Relaxed structures: ZrPtS4

In ZrPtS4, a fraction x of the Pt atoms was replaced by Sn. Every composition used one cell of 12 atoms with 2 of these sites, and the atoms and the lattice relaxed.

Zr2SnPtS8 (C2/m), relaxed in PBE+D3(BJ) (VASP):
{"group": "C2/m", "cell": {"a": 11.341, "b": 7.229, "c": 8.226, "beta": 131.31}, "sites": [["Pt", "2b", 0, 0.5, 0], ["S", "4i", 0.1963, 0.5, 0.6583], ["S", "4i", 0.2157, 0, 0.6902], ["S", "8j", 0.0458, 0.2617, 0.8412], ["Sn", "2a", 0, 0, 0], ["Zr", "4f", 0.25, 0.25, 0.5]]}
